Magnetic moments of Mn5Pd5B2 (I-4)

The starting structure is that of Pd5Cu5B2 (F-43m), with Cu replaced by Mn.

VASP relaxed the atoms and the lattice in PBE, with PBE PAW potentials (B, Mn_pv, Pd), a 520 eV cutoff, Gaussian smearing of 0.1 eV and 4×4×4 k-points along the computed cell's own vectors. The spins are collinear and spin–orbit coupling is left out, so no moment has an orbital part. An atom's moment is the part within a sphere round it, so the atoms' moments needn't add up to the cell's. In a test, such moments on V to Ni lay typically 0.2 to 0.4 μB from measured ordered moments. In a test, a search of spin orders like the one below ended with antiparallel spins for three in four known antiferromagnets, and with parallel ones for seven in eight ferromagnets.

Computing times, on virtual CPUs of a shared Intel Xeon server
Method | k-points | Work | Runs | Total CPU time
PBE (VASP) | 4×4×4 | 1 cell of 24 atoms, relaxed | 10 | 14 h
A total includes any relaxation, mostly from another method's geometry, and further runs for band edges, spin states, other properties or references, whose cells and meshes can differ.

The PBE formation energy is against the pure elements, each relaxed by the same method, and has no fitted corrections. In a test on known compounds, such values lay typically 0.05 eV per atom from measured enthalpies, and over 0.18 in one case of ten. It doesn't show whether the crystal is stable against other compounds.

The crystal is tetragonal (I-4). Its 24-atom cell in extended XYZ format, in Å:
24
Lattice="0 5.3689 5.3744 5.3744 0 5.3744 5.3744 5.3689 0" pbc="T T T"
B 4.161 6.585 6.604
B 4.144 4.153 4.161
B 6.604 4.153 6.588
B 6.588 6.585 4.144
Mn 8.84 5.374 5.305
Mn 5.374 8.704 5.374
Mn 1.909 5.374 5.443
Mn 5.374 2.034 5.374
Mn 5.443 5.364 8.84
Mn 5.305 5.364 1.909
Mn 8.992 7.212 7.178
Mn 8.945 8.895 8.992
Mn 7.178 8.895 7.131
Mn 7.131 7.212 8.945
Pd 4.786 2.697 2.677
Pd 2.687 4.812 2.687
Pd 0.588 2.697 2.698
Pd 2.687 0.557 2.687
Pd 2.698 2.672 4.786
Pd 2.677 2.672 0.588
Pd 6.395 4.369 4.339
Pd 6.41 6.369 6.395
Pd 4.339 6.369 4.354
Pd 4.354 4.369 6.41

Spin moments in μB, in the same order of atoms:
PBE: 0.00 0.00 0.00 0.00 −3.44 −3.38 −3.44 3.38 3.44 3.44 −2.88 2.88 2.88 −2.88 0.03 0.00 0.03 0.00 −0.03 −0.03 0.00 0.00 0.00 0.00

Net spin moment of the 24-atom cell: PBE gives 0.01 μB
Formation energy: PBE gives −0.107 eV/atom
Volume: PBE gives 12.92 Å³ per atom

In PBE the state given has antiparallel spins that cancel, and no gap or one of under 0.1 eV. Its spins started with sizes of 4 μB on Mn. The crystal was first relaxed from a start with parallel spins, and two other patterns of signs were then tried at that geometry. The lower lay 112 meV per atom of Mn below the first state, so it was relaxed in its turn and is the one given. The first had parallel spins, with a net moment of 27.05 μB for this cell. An order that wasn't tried may lie lower. The relaxation kept the symmetry of the atoms and their starting spins. Any distortions of under 0.02 Å were then averaged out. The crystal started in the space group F-43m and ended in I-4. That change may belong to this one state at 0 K, and need not be seen in a sample.